Computed properties of PtZn8 (I4/mmm)

PtZn8 was derived from PtAu8 (I4/mmm) by replacing Au by Zn.

Method
The geometry is from r2SCAN (500 eV cutoff) under symmetry constraints. Values from the hybrid HSE06, PBEsol and the machine-learned potential PET-OMAD-S follow a separate relaxation.

Computing times, on virtual CPUs of a shared AMD EPYC server
Method | k-points | One run
r2SCAN | 9×9×9 | 73 s on 1 CPU
PBEsol | 9×9×9 | 56 s on 1 CPU
HSE06 | 9×9×9 | 40 s on 16 CPUs
PET-OMAD-S | n/a | under 1 s on 1 CPU
One run is the wall time to compute the 9-atom cell from scratch, at fixed geometry with those k-points, plus any analysis of its bands, orbitals and charges, which differs between methods.

r2SCAN: This metal's shear constants change too much with the k-mesh or smearing to give. HSE06 tends to make a metal's bands too wide and its moments too large, so a GGA is often nearer to measurement. The density of states is a broadened average over interpolated bands, and can be 20% or more from the value at the Fermi level itself.

Structure
data_PtZn8
_symmetry_space_group_name_H-M 'I4/mmm'
_symmetry_Int_Tables_number 139
_cell_length_a 8.161
_cell_length_b 8.161
_cell_length_c 3.779
_cell_angle_alpha 90
_cell_angle_beta 90
_cell_angle_gamma 90
loop_
_atom_site_label
_atom_site_fract_x
_atom_site_fract_y
_atom_site_fract_z
Pt1 0 0 0
Zn1 0.3331 0.3331 0
Zn2 0 0.3341 0

Stability
At 0 K, PBEsol finds no imaginary vibration at the zone centre.

Properties
Property | r2SCAN | HSE06 | PBEsol | PET-OMAD-S
Formation energy (eV/atom) | −0.155 | −0.178 | −0.142 | −0.170
Volume per atom (Å³) | 13.98 | 14.54 | 13.80 | 13.86
Bulk modulus (GPa) | 114 | n/a | 115 | 106
Density of states at E_F (states/eV per atom) | 0.23 | 0.22 | 0.25 | n/a
Highest phonon at Γ (cm⁻¹) | n/a | n/a | 192 | 190

It has no band gap in r2SCAN, and the states at the Fermi level are mainly Zn p and Zn s. It has none in HSE06 either.